Relaxed structures: Ga3AlN2P2

One point defect at a time was put into Ga3AlN2P2: N vacancy (site 3 of 4); Ga-on-P antisite (site 2 of 4); P vacancy (site 4 of 4). The perfect cell has 32 atoms. Its lattice was held, and the atoms relaxed.

Ga3AlN2P2 (P1), relaxed in r2SCAN:
32
Lattice="0 6.9975 0 1.5591 3.4987 -5.9007 -11.8698 1.7494 -0.0181" pbc="T T T"
N -2.272 5.248 -5.832
N -2.272 8.747 -5.832
N -4.906 6.998 -5.545
N -4.906 10.496 -5.545
Ga 1.198 5.248 -5.213
Ga 1.198 8.747 -5.213
Ga -1.968 3.499 -4.75
Ga -1.968 6.998 -4.75
P -8.47 6.997 -4.551
P -8.47 10.495 -4.551
P 0.224 3.499 -4.148
P 0.224 6.998 -4.148
Ga -4.778 3.499 -3.514
Ga -4.778 6.998 -3.514
Ga -8.13 5.247 -3.215
Ga -8.13 8.746 -3.215
N -2.915 3.499 -2.881
N -2.915 6.997 -2.881
P -5.906 5.248 -2.599
P -5.906 8.747 -2.599
Ga -2.627 1.749 -1.756
Ga 0.218 3.499 -1.822
Ga -2.627 5.248 -1.756
Ga 0.218 6.998 -1.822
P -9.285 5.248 -1.304
P -9.285 8.747 -1.304
N -0.682 1.75 -1.242
N -0.682 5.248 -1.242
Al -5.678 1.749 -0.268
Al -5.678 5.248 -0.268
Al -8.316 3.499 -0.158
Al -8.316 6.998 -0.158

Ga3AlN2P2 (started in P1), relaxed in PBEsol (doubtful: it relaxed to a cell whose proportions differ from the given one's by over 8%):
{"group": "Cm", "cell": {"a": 23.722, "b": 3.488, "c": 6.087, "beta": 104.59}, "sites": [["Al", "2a", 0.2417, 0.5, 0.0431], ["Al", "2a", 0.3509, 0, 0.0267], ["Ga", "2a", 0.0074, 0.5, 0.8845], ["Ga", "2a", 0.0112, 0, 0.307], ["Ga", "2a", 0.1305, 0.5, 0.2961], ["Ga", "2a", 0.1353, 0, 0.8037], ["Ga", "2a", 0.2404, 0, 0.5928], ["Ga", "2a", 0.3792, 0.5, 0.5439], ["N", "2a", 0.0429, 0.5, 0.2109], ["N", "2a", 0.1548, 0, 0.487], ["N", "2a", 0.1599, 0.5, 0.9883], ["N", "2a", 0.2673, 0, 0.9366], ["P", "2a", 0.0362, 0, 0.7011], ["P", "2a", 0.2785, 0.5, 0.4382], ["P", "2a", 0.4059, 0.5, 0.2172], ["P", "2a", 0.4073, 0, 0.773]]}

Ga3AlN2P2 (P1), relaxed in r2SCAN+D4:
32
Lattice="0 6.9706 0 1.5517 3.4853 -5.8781 -11.8284 1.7426 -0.0219" pbc="T T T"
N -2.262 5.228 -5.814
N -2.262 8.713 -5.814
N -4.886 6.971 -5.526
N -4.886 10.456 -5.526
Ga 1.194 5.228 -5.194
Ga 1.194 8.713 -5.194
Ga -1.961 3.485 -4.734
Ga -1.961 6.971 -4.734
P -8.441 6.969 -4.541
P -8.441 10.455 -4.541
P 0.224 3.486 -4.129
P 0.224 6.971 -4.129
Ga -4.763 3.485 -3.501
Ga -4.763 6.971 -3.501
Ga -8.107 5.227 -3.205
Ga -8.107 8.712 -3.205
N -2.905 3.485 -2.87
N -2.905 6.971 -2.87
P -5.89 5.228 -2.591
P -5.89 8.713 -2.591
Ga 0.215 3.486 -1.813
Ga 0.215 6.971 -1.813
Ga -2.621 1.743 -1.748
Ga -2.621 5.228 -1.748
P -9.258 5.228 -1.301
P -9.258 8.713 -1.301
N -0.682 1.743 -1.239
N -0.682 5.228 -1.239
Al -5.657 1.743 -0.268
Al -5.657 5.228 -0.268
Al -8.283 3.486 -0.163
Al -8.283 6.971 -0.163

A neutral N vacancy (site 3 of 4) in Ga3AlN2P2 (P1), 32-atom cell, relaxed in r2SCAN:
31
Lattice="0 6.9975 0 1.5591 3.4987 -5.9007 -11.8698 1.7494 -0.0181" pbc="T T T"
N -2.307 5.257 -5.839
N -2.3 8.738 -5.833
N -4.945 10.495 -5.746
N -4.911 6.999 -5.583
Ga 1.185 5.212 -5.115
Ga 1.143 8.782 -5.132
Ga -2.138 3.501 -4.771
Ga -1.979 6.995 -4.735
P -8.496 10.519 -4.596
P -8.456 6.977 -4.502
P 0.062 3.504 -4.074
P 0.206 6.992 -4.106
Ga -4.443 3.5 -3.676
Ga -4.784 6.999 -3.527
Ga -8.048 8.793 -3.253
Ga -8.051 5.203 -3.199
N -2.926 6.998 -2.833
P -5.782 5.147 -2.691
P -5.787 8.851 -2.705
Ga 0.171 3.492 -1.754
Ga 0.239 7 -1.779
Ga -2.648 1.632 -1.583
Ga -2.654 5.358 -1.595
P -9.252 8.773 -1.361
P -9.302 5.225 -1.331
N -0.684 1.712 -1.153
N -0.69 5.28 -1.169
Al -5.709 1.76 -0.356
Al -5.701 5.238 -0.347
Al -8.349 7 -0.226
Al -8.332 3.498 -0.146

A neutral N vacancy (site 3 of 4) in Ga3AlN2P2 (P1), 32-atom cell, relaxed in PBEsol (doubtful: it relaxed to a cell whose proportions differ from the given one's by over 8%):
31
Lattice="0 6.9769 0 1.5503 3.4884 -5.8866 -11.8608 1.7442 -0.0334" pbc="T T T"
N -2.302 5.244 -5.834
N -2.293 8.71 -5.826
N -4.928 10.464 -5.725
N -4.9 6.978 -5.567
Ga 1.182 5.194 -5.115
Ga 1.124 8.757 -5.131
Ga -2.125 3.493 -4.774
Ga -1.98 6.973 -4.728
P -8.503 10.5 -4.624
P -8.454 6.95 -4.511
P 0.065 3.496 -4.059
P 0.209 6.968 -4.093
Ga -4.413 3.489 -3.654
Ga -4.794 6.978 -3.52
Ga -8.059 8.778 -3.266
Ga -8.064 5.181 -3.188
N -2.933 6.977 -2.841
P -5.792 5.121 -2.687
P -5.8 8.836 -2.704
Ga 0.226 6.978 -1.769
Ga 0.155 3.482 -1.741
Ga -2.659 1.634 -1.602
Ga -2.667 5.341 -1.612
P -9.256 8.747 -1.368
P -9.314 5.206 -1.318
N -0.695 1.708 -1.161
N -0.705 5.263 -1.179
Al -5.701 1.755 -0.354
Al -5.693 5.222 -0.343
Al -8.306 3.482 -0.153
Al -8.319 6.981 -0.237

A neutral N vacancy (site 3 of 4) in Ga3AlN2P2 (P1), 32-atom cell, relaxed in r2SCAN+D4:
31
Lattice="0 6.9706 0 1.5517 3.4853 -5.8781 -11.8284 1.7426 -0.0219" pbc="T T T"
N -2.297 5.238 -5.82
N -2.29 8.703 -5.813
N -4.925 10.455 -5.722
N -4.893 6.972 -5.562
Ga 1.181 5.191 -5.098
Ga 1.134 8.748 -5.115
Ga -2.127 3.488 -4.758
Ga -1.974 6.968 -4.719
P -8.472 10.482 -4.585
P -8.427 6.949 -4.487
P 0.061 3.491 -4.056
P 0.204 6.964 -4.09
Ga -4.412 3.487 -3.65
Ga -4.77 6.972 -3.515
Ga -8.026 5.181 -3.186
Ga -8.023 8.763 -3.245
N -2.917 6.972 -2.826
P -5.763 5.125 -2.68
P -5.769 8.82 -2.695
Ga 0.235 6.972 -1.773
Ga 0.17 3.478 -1.745
Ga -2.643 1.633 -1.585
Ga -2.649 5.331 -1.597
P -9.225 8.739 -1.359
P -9.274 5.205 -1.324
N -0.684 1.707 -1.153
N -0.691 5.257 -1.17
Al -5.69 1.753 -0.354
Al -5.682 5.219 -0.344
Al -8.316 6.975 -0.226
Al -8.301 3.483 -0.148

A neutral Ga-on-P antisite (site 2 of 4) in Ga3AlN2P2 (P1), 32-atom cell, relaxed in r2SCAN:
32
Lattice="0 6.9975 0 1.5591 3.4987 -5.9007 -11.8698 1.7494 -0.0181" pbc="T T T"
N -2.255 5.246 -5.838
N -2.237 8.746 -5.783
N -4.885 6.984 -5.558
N -4.886 10.508 -5.555
Ga 1.205 5.254 -5.229
Ga 1.186 8.743 -5.224
Ga -1.916 3.502 -4.743
Ga -1.929 6.991 -4.743
P -8.473 6.988 -4.579
P -8.484 10.511 -4.58
P 0.26 3.507 -4.129
P 0.248 6.991 -4.136
Ga -4.692 3.571 -3.561
Ga -4.709 6.923 -3.568
Ga -8.286 5.25 -3.191
Ga -8.128 8.751 -3.243
N -2.873 3.49 -2.878
N -2.888 7.003 -2.884
P -5.891 8.75 -2.632
Ga -6.084 5.244 -2.536
Ga -2.627 1.74 -1.754
Ga 0.165 3.503 -1.801
Ga 0.207 6.995 -1.815
Ga -2.649 5.256 -1.744
P -9.388 5.251 -1.261
P -9.268 8.747 -1.319
N -0.702 1.735 -1.246
N -0.715 5.263 -1.242
Al -5.66 1.747 -0.277
Al -8.292 3.507 -0.172
Al -5.642 5.245 -0.208
Al -8.294 6.991 -0.166

A neutral Ga-on-P antisite (site 2 of 4) in Ga3AlN2P2 (P1), 32-atom cell, relaxed in PBEsol (doubtful: it relaxed to a cell whose proportions differ from the given one's by over 8%):
32
Lattice="0 6.9769 0 1.5503 3.4884 -5.8866 -11.8608 1.7442 -0.0334" pbc="T T T"
N -2.241 5.233 -5.83
N -2.221 8.725 -5.773
N -4.859 6.967 -5.538
N -4.86 10.481 -5.536
Ga 1.214 5.237 -5.232
Ga 1.179 8.715 -5.226
Ga -1.914 3.497 -4.727
Ga -1.929 6.973 -4.729
P -8.45 6.94 -4.613
P -8.476 10.482 -4.63
P 0.273 3.499 -4.113
P 0.258 6.965 -4.122
Ga -4.707 3.575 -3.547
Ga -4.72 6.895 -3.545
Ga -8.143 8.72 -3.27
Ga -8.34 5.212 -3.185
N -2.879 3.485 -2.869
N -2.892 6.983 -2.877
P -5.911 8.728 -2.627
Ga -6.131 5.227 -2.526
Ga 0.136 3.494 -1.794
Ga 0.193 6.973 -1.807
Ga -2.644 1.737 -1.749
Ga -2.668 5.244 -1.735
N -0.714 1.728 -1.253
N -0.729 5.25 -1.25
P -9.271 8.721 -1.337
P -9.417 5.234 -1.239
Al -5.644 1.746 -0.275
Al -8.238 3.497 -0.203
Al -5.624 5.241 -0.21
Al -8.242 6.972 -0.197

A neutral Ga-on-P antisite (site 2 of 4) in Ga3AlN2P2 (P1), 32-atom cell, relaxed in r2SCAN+D4:
32
Lattice="0 6.9706 0 1.5517 3.4853 -5.8781 -11.8284 1.7426 -0.0219" pbc="T T T"
N -2.244 5.226 -5.819
N -2.225 8.714 -5.763
N -4.864 6.958 -5.538
N -4.865 10.469 -5.535
Ga 1.203 5.233 -5.211
Ga 1.18 8.709 -5.206
Ga -1.911 3.49 -4.725
Ga -1.923 6.965 -4.726
P -8.44 6.956 -4.569
P -8.456 10.47 -4.572
P 0.26 3.494 -4.112
P 0.248 6.963 -4.118
Ga -4.695 6.894 -3.553
Ga -4.681 3.562 -3.548
Ga -8.261 5.225 -3.178
Ga -8.103 8.716 -3.235
N -2.864 3.478 -2.866
N -2.878 6.976 -2.873
P -5.874 8.717 -2.624
Ga -6.067 5.224 -2.525
Ga 0.157 3.49 -1.794
Ga 0.203 6.967 -1.807
Ga -2.623 1.734 -1.747
Ga -2.646 5.236 -1.734
P -9.364 5.231 -1.256
P -9.241 8.713 -1.317
N -0.702 1.728 -1.243
N -0.716 5.243 -1.24
Al -5.639 1.742 -0.278
Al -8.255 3.495 -0.179
Al -5.62 5.228 -0.21
Al -8.258 6.963 -0.171

A neutral P vacancy (site 4 of 4) in Ga3AlN2P2 (P1), 32-atom cell, relaxed in r2SCAN:
31
Lattice="0 6.9975 0 1.5591 3.4987 -5.9007 -11.8698 1.7494 -0.0181" pbc="T T T"
N -2.22 5.22 -5.809
N -2.215 8.774 -5.791
N -4.897 6.995 -5.545
N -4.916 10.498 -5.545
Ga 1.09 4.985 -5.217
Ga 1.069 9.018 -5.214
Ga -1.772 3.496 -4.681
Ga -1.931 6.995 -4.727
P -8.534 6.944 -4.542
P -8.556 10.551 -4.547
P 0.285 6.995 -4.215
Ga -4.736 3.49 -3.532
Ga -4.787 7.005 -3.524
Ga -8.177 8.752 -3.259
Ga -8.091 5.243 -3.149
N -2.853 3.496 -2.89
N -2.923 7 -2.898
P -5.854 5.235 -2.573
P -5.919 8.759 -2.611
Ga 0.122 3.499 -1.865
Ga 0.227 6.997 -1.879
Ga -2.618 1.724 -1.767
Ga -2.621 5.273 -1.77
N -0.695 1.705 -1.266
P -9.332 5.247 -1.284
N -0.7 5.293 -1.267
P -9.28 8.748 -1.319
Al -5.652 1.729 -0.259
Al -5.644 5.268 -0.237
Al -8.335 3.496 -0.141
Al -8.352 7.001 -0.134

A neutral P vacancy (site 4 of 4) in Ga3AlN2P2 (P1), 32-atom cell, relaxed in PBEsol (doubtful: it relaxed to a cell whose proportions differ from the given one's by over 8%):
31
Lattice="0 6.9769 0 1.5503 3.4884 -5.8866 -11.8608 1.7442 -0.0334" pbc="T T T"
N -2.204 5.206 -5.798
N -2.197 8.747 -5.781
N -4.874 6.976 -5.533
N -4.894 10.468 -5.531
Ga 1.049 4.935 -5.213
Ga 1.03 9.022 -5.212
Ga -1.735 3.487 -4.656
Ga -1.912 6.974 -4.714
P -8.544 6.914 -4.572
P -8.566 10.528 -4.574
P 0.315 6.974 -4.213
Ga -4.726 3.478 -3.525
Ga -4.782 6.987 -3.519
Ga -8.189 8.725 -3.266
Ga -8.101 5.227 -3.136
N -2.855 3.485 -2.878
N -2.925 6.98 -2.895
P -5.865 5.22 -2.569
P -5.937 8.736 -2.607
Ga 0.071 3.489 -1.931
Ga 0.195 6.976 -1.884
Ga -2.628 1.718 -1.757
Ga -2.633 5.259 -1.759
N -0.706 1.699 -1.273
P -9.369 5.233 -1.275
N -0.711 5.278 -1.274
P -9.293 8.723 -1.312
Al -5.629 1.725 -0.256
Al -5.619 5.253 -0.232
Al -8.294 3.496 -0.149
Al -8.311 6.971 -0.139

A neutral P vacancy (site 4 of 4) in Ga3AlN2P2 (P1), 32-atom cell, relaxed in r2SCAN+D4:
31
Lattice="0 6.9706 0 1.5517 3.4853 -5.8781 -11.8284 1.7426 -0.0219" pbc="T T T"
N -2.209 5.199 -5.791
N -2.202 8.741 -5.773
N -4.877 6.969 -5.528
N -4.897 10.458 -5.527
Ga 1.076 4.959 -5.192
Ga 1.054 8.991 -5.189
Ga -1.754 3.483 -4.664
Ga -1.924 6.968 -4.711
P -8.511 6.915 -4.531
P -8.535 10.511 -4.536
P 0.286 6.968 -4.199
Ga -4.716 3.476 -3.521
Ga -4.771 6.979 -3.512
Ga -8.154 8.718 -3.252
Ga -8.066 5.222 -3.139
N -2.838 3.482 -2.882
N -2.913 6.974 -2.888
P -5.836 5.214 -2.566
P -5.903 8.727 -2.604
Ga 0.12 3.486 -1.854
Ga 0.226 6.97 -1.871
Ga -2.611 1.718 -1.76
Ga -2.614 5.252 -1.763
N -0.693 1.701 -1.262
P -9.308 5.227 -1.281
N -0.698 5.27 -1.262
P -9.25 8.714 -1.315
Al -5.631 1.722 -0.26
Al -5.622 5.249 -0.237
Al -8.304 3.484 -0.143
Al -8.322 6.972 -0.135
